Relaxed structures: Ge3Si

In Ge3Si, one Si atom in 16 was replaced by Ga or In. All runs used one cell of 64 atoms, in which the atoms and the lattice relaxed.

Ga substituting for Si in Ge3Si (P-4m2), 1 in 16, relaxed in PBEsol:
{"group": "I-42m", "cell": {"a": 11.212, "c": 22.449}, "sites": [["Ga", "2a", 0, 0, 0], ["Ge", "8i", 0.1244, 0.1244, 0.5609], ["Ge", "8i", 0.1248, 0.1248, 0.8116], ["Ge", "8i", 0.1251, 0.1251, 0.3111], ["Ge", "8i", 0.126, 0.126, 0.0613], ["Ge", "16j", 0.0003, 0.2501, 0.3752], ["Ge", "16j", 0.0019, 0.2505, 0.1252], ["Ge", "16j", 0.124, 0.3747, 0.6893], ["Ge", "16j", 0.1247, 0.3743, 0.939], ["Si", "2b", 0, 0, 0.5], ["Si", "4c", 0, 0.5, 0], ["Si", "4d", 0, 0.5, 0.25], ["Si", "4e", 0, 0, 0.2499], ["Si", "8i", 0.2495, 0.2495, 0.7501], ["Si", "8i", 0.2497, 0.2497, 0.5006]]}

In substituting for Si in Ge3Si (P-4m2), 1 in 16, relaxed in PBEsol:
{"group": "I-42m", "cell": {"a": 11.239, "c": 22.496}, "sites": [["Ge", "8i", 0.1234, 0.1234, 0.5609], ["Ge", "8i", 0.1245, 0.1245, 0.8116], ["Ge", "8i", 0.1253, 0.1253, 0.3111], ["Ge", "8i", 0.1326, 0.1326, 0.0647], ["Ge", "16j", 0.0004, 0.2498, 0.3754], ["Ge", "16j", 0.0018, 0.2526, 0.1262], ["Ge", "16j", 0.1226, 0.3741, 0.6897], ["Ge", "16j", 0.1246, 0.3743, 0.9391], ["In", "2a", 0, 0, 0], ["Si", "2b", 0, 0, 0.5], ["Si", "4c", 0, 0.5, 0], ["Si", "4d", 0, 0.5, 0.25], ["Si", "4e", 0, 0, 0.2501], ["Si", "8i", 0.2479, 0.2479, 0.5006], ["Si", "8i", 0.2493, 0.2493, 0.7501]]}
